Cs2MgCdBr6 (P-6m2)

Cs2MgCdBr6 was derived from CsCdBr3 (P63/mmc) by making a 2 + 2 superlattice of Cd and Mg (0001) planes.

Structure relaxed by PBEsol in the program GPAW. Also run on that structure: the hybrid HSE06@PBE (GPAW). Relaxed separately: the machine-learned potential PET-MAD-S 1.6+D3(BJ).

Computing times, on virtual CPUs of a shared server
Method | k-points | One run
PBEsol (GPAW) | 4×4×2 | 2.8 min on 6 CPUs
HSE06@PBE (GPAW) | 2×2×1 | 81 s on 6 CPUs
PET-MAD-S 1.6+D3(BJ) | n/a | under 1 s on 1 CPU
One run is the wall time to compute the 20-atom cell from scratch, at fixed geometry with those k-points, plus any analysis of its bands, orbitals and charges, which differs between methods.

The formation energy's elemental references include the Br2 molecule.

Property | PBEsol | HSE06@PBE | PET-MAD-S 1.6+D3(BJ)
Band gap (eV) | 3.17 | 4.40 | n/a
Formation energy (eV/atom) | −1.618 | n/a | −1.886
Volume per atom (Å³) | 32.86 | n/a | 32.95
Harmonic-mean electron mass (m_e) | 0.376 | n/a | n/a

In PBEsol the gap is direct in this ordered cell; the valence edge is mainly Br p; the conduction edge is mainly Cd s and Br p.

At 0 K, PET-MAD-S 1.6+D3(BJ) finds almost no stiffness against one strain.

{"space_group": "P-6m2 (No. 187)", "abc_angstrom": [7.588, 7.588, 13.179], "angles": [90, 90, 120], "sites": [["Br", "3j", 0.1609, 0.3218, 0], ["Br", "3k", 0.1673, 0.3345, 0.5], ["Br", "6n", 0.3282, 0.1641, 0.2432], ["Mg", "2g", 0, 0, 0.1237], ["Cd", "2g", 0, 0, 0.3736], ["Cs", "2h", 0.3333, 0.6667, 0.2423], ["Cs", "1e", 0.6667, 0.3333, 0], ["Cs", "1f", 0.6667, 0.3333, 0.5]]}